Relaxed structures: CuSiO3

The amount of Sc in CuSiO3 was varied, by putting it in place of one Cu atom in cells of 60, 40 and 20 atoms. In each cell the atoms and the lattice relaxed.

CuSiO3 (Pmma), spin-polarized, not the ground state, relaxed in optB86b-vdW (VASP):
{"group": "Pmma", "cell": {"a": 8.546, "b": 2.855, "c": 4.716}, "sites": [["Cu", "2a", 0, 0, 0], ["O", "2e", 0.25, 0, 0.5976], ["O", "4j", 0.091, 0.5, 0.2193], ["Si", "2f", 0.25, 0.5, 0.4113]]}

Sc substituting for Cu in CuSiO3 (Pmma), 8.33% Sc, spin-polarized, not the ground state, relaxed in r2SCAN+D3(BJ) (our DFT code):
60
Lattice="-0.0333 0 -9.31 -0.0166 -8.4649 -4.655 -8.7115 0 -4.684" pbc="T T T"
O -6.602 -5.635 -15.864
O -3.499 -7.038 -14.89
Cu -4.469 -5.626 -14.024
O -5.461 -4.226 -13.154
O -7.796 -7.038 -13.138
O -7.719 -1.407 -13.117
O -5.103 -7.065 -12.883
O -8.124 -4.244 -12.828
Si -6.527 -7.013 -12.161
O -2.228 -5.647 -12.096
Si -6.682 -4.228 -12.1
Si -6.48 -1.42 -12.067
Si -2.16 -7.048 -11.209
O -6.594 -5.653 -11.235
Si -2.318 -4.243 -11.211
O -6.586 -2.828 -11.209
Si -2.222 -1.422 -11.232
O -6.551 0.001 -11.203
O -3.767 -4.241 -10.487
O -0.742 -7.032 -10.429
O -0.83 -1.402 -10.395
O -3.418 -7.042 -10.199
O -3.482 -1.426 -10.235
O -1.114 -4.242 -10.139
Cu -8.571 0.001 -9.52
Cu -4.43 -5.636 -9.357
Cu -4.452 -2.838 -9.369
Cu -0.107 -5.628 -9.286
Cu -0.156 -2.826 -9.218
Cu -4.23 0.001 -9.214
O -7.702 -7.057 -8.462
O -5.444 -4.237 -8.499
O -7.78 -1.426 -8.483
O -5.062 -7.043 -8.212
O -8.108 -4.219 -8.173
O -5.086 -1.398 -8.228
Si -6.51 -1.45 -7.506
Si -6.464 -7.043 -7.412
O -2.223 -5.632 -7.436
Si -6.665 -4.235 -7.445
O -2.212 -2.816 -7.441
O -2.184 0.001 -7.426
Si -2.206 -7.041 -6.577
Si -2.301 -4.221 -6.556
O -6.577 -2.81 -6.58
Si -2.143 -1.416 -6.554
O -6.661 0.001 -6.592
O -3.75 -4.222 -5.832
O -0.726 -1.432 -5.774
O -0.814 -7.061 -5.74
O -1.098 -4.221 -5.484
O -3.401 -1.421 -5.544
Sc -8.236 0.001 -5.126
Cu -4.413 -2.827 -4.702
Cu -0.14 -5.637 -4.563
Cu -0.09 -2.836 -4.631
Cu -4.158 0.001 -4.507
O -5.046 -1.42 -3.557
O -2.206 -2.832 -2.781
O -2.217 0.001 -2.786

Sc substituting for Cu in CuSiO3 (Pmma), 8.33% Sc, spin-polarized, not the ground state, relaxed in rVV10 (our DFT code):
60
Lattice="-0.0439 0 -9.4555 -0.0219 -8.6007 -4.7277 -8.8547 0 -4.7665" pbc="T T T"
O -6.734 -5.73 -16.147
O -3.566 -7.15 -15.112
Cu -4.555 -5.717 -14.243
O -7.933 -7.152 -13.36
O -5.575 -4.292 -13.382
O -7.834 -1.419 -13.358
O -5.199 -7.175 -13.076
O -8.277 -4.299 -13.044
Si -6.652 -7.123 -12.369
O -2.27 -5.733 -12.26
Si -6.81 -4.29 -12.315
Si -6.593 -1.442 -12.28
Si -2.201 -7.161 -11.376
O -6.729 -5.737 -11.445
Si -2.363 -4.307 -11.372
O -6.712 -2.87 -11.419
Si -2.268 -1.444 -11.39
O -6.67 0.001 -11.413
O -3.841 -4.308 -10.656
O -0.758 -7.145 -10.601
O -0.855 -1.415 -10.548
O -3.476 -7.156 -10.358
O -3.544 -1.449 -10.385
O -1.148 -4.299 -10.283
Cu -8.721 0.001 -9.68
Cu -4.509 -5.728 -9.509
Cu -4.533 -2.883 -9.516
Cu -0.121 -5.719 -9.432
Cu -0.161 -2.858 -9.369
Cu -4.31 0.001 -9.352
O -5.553 -4.307 -8.654
O -7.812 -7.18 -8.63
O -7.911 -1.447 -8.632
O -5.138 -7.152 -8.335
O -8.255 -4.301 -8.316
O -5.177 -1.424 -8.348
Si -6.571 -7.158 -7.552
Si -6.788 -4.309 -7.587
Si -6.63 -1.477 -7.641
O -2.261 -5.726 -7.527
O -2.248 -2.866 -7.533
O -2.22 0.001 -7.525
Si -2.246 -7.156 -6.662
O -6.707 -2.862 -6.717
O -6.791 0.001 -6.715
Si -2.341 -4.293 -6.645
Si -2.179 -1.438 -6.648
O -3.819 -4.291 -5.928
O -0.736 -1.455 -5.873
O -0.833 -7.184 -5.821
O -1.126 -4.3 -5.556
O -3.454 -1.443 -5.63
Sc -8.367 0.001 -5.228
Cu -4.487 -2.871 -4.781
Cu -0.099 -2.88 -4.705
Cu -0.139 -5.741 -4.642
Cu -4.23 0.001 -4.582
O -5.116 -1.447 -3.607
O -2.239 -2.873 -2.8
O -2.25 0.001 -2.803

Sc substituting for Cu in CuSiO3 (Pmma), 12.5% Sc, spin-polarized, not the ground state, relaxed in r2SCAN+D3(BJ) (our DFT code):
{"group": "C2/m", "cell": {"a": 9.193, "b": 11.371, "c": 8.748, "beta": 95.26}, "sites": [["Cu", "2b", 0, 0.5, 0], ["Cu", "2c", 0, 0, 0.5], ["Cu", "2d", 0, 0.5, 0.5], ["Cu", "4g", 0, 0.2515, 0], ["Cu", "4h", 0, 0.2523, 0.5], ["O", "4i", 0.1909, 0, 0.2115], ["O", "4i", 0.1969, 0.5, 0.2309], ["O", "8j", 0.1038, 0.1263, 0.8945], ["O", "8j", 0.1077, 0.3765, 0.9101], ["O", "8j", 0.1123, 0.3782, 0.6035], ["O", "8j", 0.1168, 0.1258, 0.5918], ["O", "8j", 0.197, 0.2486, 0.228], ["Sc", "2a", 0, 0, 0], ["Si", "8j", 0.2062, 0.3752, 0.7678], ["Si", "8j", 0.2099, 0.1259, 0.7566]]}

Sc substituting for Cu in CuSiO3 (Pmma), 12.5% Sc, spin-polarized, not the ground state, relaxed in rVV10 (our DFT code):
{"group": "C2/m", "cell": {"a": 9.309, "b": 11.556, "c": 8.863, "beta": 94.92}, "sites": [["Cu", "2b", 0, 0.5, 0], ["Cu", "2c", 0, 0, 0.5], ["Cu", "2d", 0, 0.5, 0.5], ["Cu", "4g", 0, 0.2505, 0], ["Cu", "4h", 0, 0.2525, 0.5], ["O", "4i", 0.1921, 0, 0.2117], ["O", "4i", 0.1983, 0.5, 0.2333], ["O", "8j", 0.1031, 0.1252, 0.8934], ["O", "8j", 0.108, 0.3755, 0.9102], ["O", "8j", 0.113, 0.3783, 0.6029], ["O", "8j", 0.1173, 0.1261, 0.5903], ["O", "8j", 0.1983, 0.2489, 0.2296], ["Sc", "2a", 0, 0, 0], ["Si", "8j", 0.2057, 0.3749, 0.7669], ["Si", "8j", 0.2092, 0.1258, 0.7549]]}

Sc substituting for Cu in CuSiO3 (Pmma), 25% Sc, spin-polarized, not the ground state, relaxed in r2SCAN+D3(BJ) (our DFT code):
{"group": "C2/m", "cell": {"a": 9.274, "b": 5.707, "c": 9.025, "beta": 99.34}, "sites": [["Cu", "2b", 0, 0.5, 0], ["Cu", "2c", 0, 0, 0.5], ["Cu", "2d", 0, 0.5, 0.5], ["O", "4i", 0.1933, 0, 0.1997], ["O", "4i", 0.1989, 0.5, 0.2137], ["O", "8j", 0.1028, 0.2476, 0.8974], ["O", "8j", 0.1167, 0.2561, 0.6031], ["Sc", "2a", 0, 0, 0], ["Si", "8j", 0.206, 0.2492, 0.7705]]}

Sc substituting for Cu in CuSiO3 (Pmma), 25% Sc, spin-polarized, not the ground state, relaxed in rVV10 (our DFT code) (doubtful):
{"group": "C2/m", "cell": {"a": 9.354, "b": 5.801, "c": 9.094, "beta": 98.75}, "sites": [["Cu", "2b", 0, 0.5, 0], ["Cu", "2c", 0, 0, 0.5], ["Cu", "2d", 0, 0.5, 0.5], ["O", "4i", 0.1925, 0, 0.2007], ["O", "4i", 0.1986, 0.5, 0.2158], ["O", "8j", 0.103, 0.2466, 0.897], ["O", "8j", 0.1188, 0.2562, 0.6011], ["Sc", "2a", 0, 0, 0], ["Si", "8j", 0.2067, 0.2493, 0.7686]]}
